Relaxed structures: Te

In pure Te, every Te atom was replaced by S or Se. Each began in the structure of Te, and the atoms and the lattice relaxed within its symmetry.

Te (P3221), relaxed in revPBE+D3(BJ) (CP2K):
{"group": "P3_221", "cell": {"a": 4.305, "c": 5.907}, "sites": [["Te", "3a", 0, 0.2913, "1/3"]]}

S (P3221), relaxed in PBEsol (ABINIT) (doubtful):
{"group": "P3_221", "cell": {"a": 4.405, "c": 4.4}, "sites": [["S", "3a", 0, 0.192, "1/3"]]}

S (P3221), relaxed in revPBE+D3(BJ) (CP2K) (doubtful: it relaxed to a cell whose proportions differ from the given one's by over 8%):
{"group": "P3_221", "cell": {"a": 4.09, "c": 4.457}, "sites": [["S", "3a", 0, 0.2084, "1/3"]]}
